Computed properties of Cd2Ni3Si (R-3m)

This crystal was derived from Mg2Ni3Si (R-3m) by replacing Mg by Cd.

We optimised the atoms and lattice with plane-wave r2SCAN in our DFT code, keeping the symmetry. For comparison we relaxed it with the hybrid HSE06 (our DFT code) and PBEsol (our DFT code).

Computing times, on virtual CPUs of a shared AMD EPYC server
Method | k-points | One run
r2SCAN (our DFT code) | 9×9×9 | 40 s on 1 CPU
r2SCAN (VASP) | 9×9×9 | not given
PBEsol (our DFT code) | 9×9×9 | 30 s on 1 CPU
r2SCAN+rVV10 (our DFT code) | 9×9×9 | 32 s on 1 CPU
mBEEF (VASP) | 9×9×9 | not given
HSE06 (our DFT code) | 7×7×7 | 32 s on 4 CPUs
One run is the wall time to compute the 6-atom cell from scratch, at fixed geometry with those k-points, plus any analysis of its bands, orbitals and charges, which differs between methods.

The properties listed below are for a state with no moment on Ni. HSE06 tends to make a metal's bands too wide and its moments too large, so a GGA is often nearer to measurement. The density of states is a broadened average over interpolated bands, and can be 20% or more from the value at the Fermi level itself.

The crystal is trigonal (R-3m). Its primitive cell in JSON:
{"lattice_angstrom": [[2.5335, 1.4627, 3.6524], [-2.5335, 1.4627, 3.6524], [0.0, -2.9254, 3.6524]], "species": ["Cd", "Cd", "Si", "Ni", "Ni", "Ni"], "fractional": [[0.3752, 0.3752, 0.3752], [0.6248, 0.6248, 0.6248], [0.0, 0.0, 0.0], [0.0, 0.0, 0.5], [0.5, 0.0, 0.0], [0.0, 0.5, 0.0]]}

Property | Method and value
Formation energy (eV/atom) | r2SCAN gives −0.206, HSE06 gives −0.243, PBEsol gives −0.267
Volume per atom (Å³) | r2SCAN gives 13.53, HSE06 gives 13.63, PBEsol gives 13.34
Bulk modulus (GPa) | HSE06 gives 143, PBEsol gives 158
Density of states at E_F (states/eV per atom) | r2SCAN gives 0.39, HSE06 gives 0.20, PBEsol gives 0.40
Shear modulus (GPa) | HSE06 gives 64, PBEsol gives 70
Debye temperature from elasticity (K) | HSE06 gives 377, PBEsol gives 394

It has no band gap in r2SCAN, and the states at the Fermi level are mainly Ni d. It has none in HSE06 either.

At 0 K, r2SCAN finds no imaginary vibration at the zone centre.